Tm2CoB4 (Ibam)

The starting structure is that of Y2FeC4 (Ibam), with Y replaced by Tm, Fe replaced by Co, and C replaced by B.

Method
VASP relaxed the atoms and the lattice in PBE, with PBE PAW potentials (B, Co, Tm_3), a 520 eV cutoff, Gaussian smearing of 0.1 eV and 6×6×6 k-points along the computed cell's own vectors. The spins are collinear and spin–orbit coupling is left out, so no moment has an orbital part. An atom's moment is the part within a sphere round it, so the atoms' moments needn't add up to the cell's.

Computing times, on virtual CPUs of a shared server
Method | k-points | Work | Runs | Total CPU time
PBE (VASP) | 6×6×6 | 1 cell of 14 atoms, relaxed | 7 | 10 h
A total includes any relaxation, mostly from another method's geometry, and further runs for band edges, spin states, other properties or references, whose cells and meshes can differ.

A machine-learned potential finds that the relaxed structure, once disturbed, distorts and gains about 396 meV per atom or more. The 4f electrons of Tm are frozen in the core, as in Tm³⁺, so no computed moment includes theirs. By Hund's rules the free ion has 7 μB, from spin and orbit together, and a crystal's field can lower that. The PBE formation energy is against the pure elements, each relaxed by the same method, and has no fitted corrections. In a test on known compounds, such values lay typically 0.05 eV per atom from measured enthalpies, and over 0.18 in one case of ten. It doesn't show whether the crystal is stable against other compounds.

Structure
The crystal is orthorhombic (Ibam). Its 14-atom cell in POSCAR format:
Tm2CoB4
1.0
-3.8148 5.2154 2.5205
3.8148 -5.2154 2.5205
3.8148 5.2154 -2.5205
B Co Tm
8 2 4
Direct
0.6382 0.1499 0.7881
0.3618 0.8501 0.2119
0.1382 0.3501 0.4883
0.8618 0.6499 0.5117
0.5913 0.3465 0.9377
0.4087 0.6535 0.0623
0.0913 0.1535 0.2448
0.9087 0.8465 0.7552
0.75 0.75 0
0.25 0.25 0
0.8655 0.3168 0.1823
0.1345 0.6832 0.8177
0.3655 0.1832 0.5486
0.6345 0.8168 0.4514

Spin moments in μB, without the 4f electrons of Tm, in the same order of atoms:
PBE: 0.00 0.00 0.00 0.00 0.00 0.00 0.00 0.00 0.00 0.00 0.00 0.00 0.00 0.00

Results
Property | Method and value
Net spin moment of the 14-atom cell, without the 4f electrons of Tm | PBE gives 0.00 μB
Formation energy | PBE gives −0.038 eV/atom
Volume | PBE gives 14.33 Å³ per atom

In PBE the state given has no atom with a moment of 0.1 μB or more, and no gap or one of under 0.1 eV. Its spins started with sizes of 2.5 μB on Co. The crystal was first relaxed from a start with parallel spins, and two other patterns of signs were then tried at that geometry. Both ended with much the same moments as the first. An order that wasn't tried may lie lower. The relaxation kept the symmetry of the atoms and their starting spins. Any distortions of under 0.02 Å were then averaged out.